Relaxed structures: HfZr2SiO8

Shear strain was applied to HfZr2SiO8 between [001] and [100]. The strain is the decrease of the right angle between them, in hundredths of a radian. Only the atoms relaxed in the strained cells.

HfZr2SiO8 (I-4), +1.5% shear strain between [001] and [100], relaxed in PBE (VASP):
12
Lattice="5.2775 2.531 -2.4916 5.2401 -2.4522 2.4916 -5.2775 -2.531 -2.4916" pbc="T T T"
O -1.757 -1.035 -3.492
O 0.913 -0.916 -3.444
Zr 2.629 0.02 -2.492
O 4.321 -0.941 -1.549
O 6.997 -0.94 -1.473
O 1.735 -1.448 -0.991
O -0.933 -1.562 -0.939
Si 2.611 -2.471 0.009
Hf -0.001 -0.012 -0.035
Zr 5.259 0.048 -0.034
O 3.506 -1.479 1.023
O 6.178 -1.486 0.958

HfZr2SiO8 (I-4), +3% shear strain between [001] and [100], relaxed in PBE (VASP):
12
Lattice="5.2962 2.5705 -2.4916 5.2215 -2.4127 2.4916 -5.2962 -2.5705 -2.4916" pbc="T T T"
O -1.769 -1.064 -3.482
O 0.9 -0.892 -3.442
Zr 2.629 0.04 -2.493
O 4.311 -0.924 -1.546
O 6.991 -0.869 -1.459
O 1.726 -1.419 -0.979
O -0.939 -1.587 -0.938
Hf -0.003 -0.023 -0.067
Zr 5.261 0.096 -0.065
Si 2.592 -2.451 0.018
O 3.496 -1.469 1.034
O 6.171 -1.424 0.962

HfZr2SiO8 (I-4), +4.5% shear strain between [001] and [100], relaxed in PBE (VASP):
12
Lattice="5.3149 2.6099 -2.4916 5.2028 -2.3733 2.4916 -5.3149 -2.6099 -2.4916" pbc="T T T"
O -1.781 -1.09 -3.474
O 0.888 -0.87 -3.441
Zr 2.629 0.061 -2.493
O 4.301 -0.905 -1.544
O 6.987 -0.801 -1.447
O 1.716 -1.393 -0.97
O -0.946 -1.609 -0.936
Hf -0.006 -0.033 -0.096
Zr 5.263 0.145 -0.093
Si 2.574 -2.431 0.027
O 3.485 -1.458 1.044
O 6.162 -1.364 0.965
